Relaxed structures: C

Films of C with (10-11) faces were cut to different thicknesses. Hydrogen caps every broken bond. The in-plane lattice was held at the bulk's, and all atoms relaxed.

C (R-3), relaxed in PBEsol:
{"group": "R-3", "cell": {"a": 6.318, "c": 3.846}, "sites": [["C", "6c", 0, 0, 0.2999], ["C", "18f", 0.0392, 0.2695, 0.2695]]}

The (10-11) surface of C (R-3), 4.0 Å film, hydrogen-capped, relaxed in PBEsol:
16
Lattice="3.8664 -0.0007 0 -1.295 3.6431 0 0 0 18.337" pbc="T T F"
H -0.17 3.633 6.61
H 2.775 0.84 7.042
H 1.484 2.72 7.176
C -0.564 3.642 7.63
C 1.849 3.637 7.638
C 0.912 1.283 8.531
C -0.24 2.395 8.559
C 2.839 0.234 9.184
C 2.338 1.622 9.153
C 0.398 0.573 9.806
C 0.256 3.105 9.778
C 0.579 1.858 10.707
C 2.033 1.862 10.699
H 2.398 2.779 11.161
H 2.402 1.016 11.295
H 0.186 1.866 11.727

The (10-11) surface of C (R-3), 7.1 Å film, hydrogen-capped, relaxed in PBEsol:
24
Lattice="3.8664 -0.0007 0 -1.295 3.6431 0 0 0 21.5007" pbc="T T F"
H -0.171 3.629 6.618
H 2.777 0.842 7.048
H 1.48 2.721 7.186
C -0.564 3.637 7.639
C 1.848 3.639 7.645
C 0.913 1.282 8.543
C -0.242 2.385 8.567
C 2.839 0.229 9.187
C 2.34 1.619 9.171
C 0.401 0.566 9.811
C 0.253 3.091 9.778
C 2.041 1.849 10.75
C 0.564 1.84 10.751
C 2.351 0.599 11.723
C 2.204 3.124 11.69
C 0.264 2.07 12.33
C -0.234 3.46 12.313
C 2.846 1.304 12.934
C 1.692 2.408 12.958
C 0.757 0.051 13.855
C 3.168 0.052 13.862
H 1.124 0.968 14.314
H -0.173 2.847 14.452
H 2.776 0.061 14.883

The (10-11) surface of C (R-3), 10.3 Å film, hydrogen-capped, relaxed in PBEsol:
32
Lattice="3.8664 -0.0007 0 -1.295 3.6431 0 0 0 24.6643" pbc="T T F"
H -0.172 3.628 6.627
H 2.776 0.841 7.057
H 1.48 2.72 7.195
C -0.565 3.636 7.648
C 1.847 3.637 7.654
C 0.912 1.281 8.552
C -0.243 2.384 8.575
C 2.838 0.228 9.196
C 2.339 1.618 9.179
C 0.399 0.565 9.82
C 0.253 3.09 9.786
C 0.563 1.841 10.759
C 2.04 1.846 10.758
C 2.35 0.589 11.73
C 2.204 3.123 11.703
C 0.264 2.065 12.333
C -0.232 3.458 12.331
C 2.843 1.29 12.934
C 1.694 2.4 12.962
C 0.765 0.039 13.905
C 3.153 0.033 13.906
C 0.928 1.315 14.845
C -0.22 2.433 14.878
C 2.854 0.262 15.485
C 2.356 1.652 15.469
C 0.416 0.599 16.112
C 0.275 3.139 16.089
C 0.597 1.887 17.017
C 2.052 1.885 17.011
H 2.419 2.802 17.47
H 2.417 1.038 17.608
H 0.204 1.895 18.037

The (10-11) surface of C (R-3), 13.4 Å film, hydrogen-capped, relaxed in PBEsol:
40
Lattice="3.8664 -0.0007 0 -1.295 3.6431 0 0 0 27.828" pbc="T T F"
H -0.173 3.626 6.635
H 2.775 0.84 7.065
H 1.479 2.719 7.203
C -0.566 3.635 7.656
C 1.846 3.636 7.662
C 0.911 1.279 8.56
C -0.244 2.383 8.584
C 2.837 0.226 9.204
C 2.338 1.616 9.188
C 0.398 0.563 9.828
C 0.252 3.089 9.795
C 0.562 1.84 10.768
C 2.039 1.845 10.767
C 2.349 0.588 11.739
C 2.203 3.121 11.711
C 0.263 2.064 12.341
C -0.233 3.456 12.34
C 2.843 1.289 12.943
C 1.693 2.398 12.971
C 0.764 0.036 13.914
C 3.152 0.034 13.914
C 0.928 1.314 14.857
C -0.222 2.424 14.885
C 2.854 0.256 15.488
C 2.358 1.649 15.487
C 0.418 0.591 16.117
C 0.272 3.125 16.089
C 0.582 1.868 17.061
C 2.06 1.873 17.06
C 2.369 0.624 18.033
C 2.223 3.15 18
C 0.283 2.097 18.64
C -0.216 3.487 18.624
C 2.865 1.33 19.244
C 1.711 2.434 19.268
C 0.775 0.077 20.166
C 3.187 0.078 20.172
H 1.143 0.994 20.625
H -0.154 2.873 20.763
H 2.794 0.086 21.193
